NdFeCuSi3 (P-6m2)

NdFeCuSi3 was modelled from NdCoAuSi3 (P-6m2; itself made from NdNi2Al3 by substitution) by replacing Co by Fe, then replacing Au by Cu.

Method
We optimised the atoms and lattice with plane-wave PBE in VASP, keeping the symmetry. For comparison we relaxed it with the machine-learned potential PET-OMat-S.

Computing times, on virtual CPUs of a shared server
Method | k-points | One run
PBE (VASP) | 9×9×10 | 2.3 min on 4 CPUs
PET-OMat-S | n/a | under 1 s on 1 CPU
One run is the wall time to compute the 6-atom cell from scratch, at fixed geometry with those k-points, plus any analysis of its bands, orbitals and charges, which differs between methods.

The density of states is a broadened average over interpolated bands, and can be 20% or more from the value at the Fermi level itself. PBE: Without U the 4f levels lie too near the Fermi level. The spins were started parallel, and another order may lie lower. The k-mesh alone can make changes of about 3% in the density of states, so its trend here is hardly resolved. A review of the runs doubts the density of states, as the average over energy may be far from the value at the Fermi level itself, and can even change the other way.

Structure
The crystal is hexagonal (P-6m2). Its primitive cell in fractional coordinates:
a, b, c = 5.177, 5.177, 3.876 Å; α, β, γ = 90°, 90°, 120°
Si 0.4963 0.9926 0.5
Si 0.4963 0.5037 0.5
Si 0.0074 0.5037 0.5
Fe 0.3333 0.6667 0
Nd 0 0 0
Cu 0.6667 0.3333 0

Stability
At 0 K, PET-OMat-S finds no imaginary vibration in a supercell of 48 atoms.

Properties
Property | Method and value
Formation energy (eV/atom) | PBE gives −0.389, PET-OMat-S gives −0.371
Spin moment per atom (μB) | PBE gives 0.52
Volume per atom (Å³) | PBE gives 14.99, PET-OMat-S gives 15.04
Bulk modulus (GPa) | PET-OMat-S gives 127
Density of states at E_F (states/eV per atom) | PBE gives 1.32

It has no band gap in PBE, and the states at the Fermi level are mainly Nd f.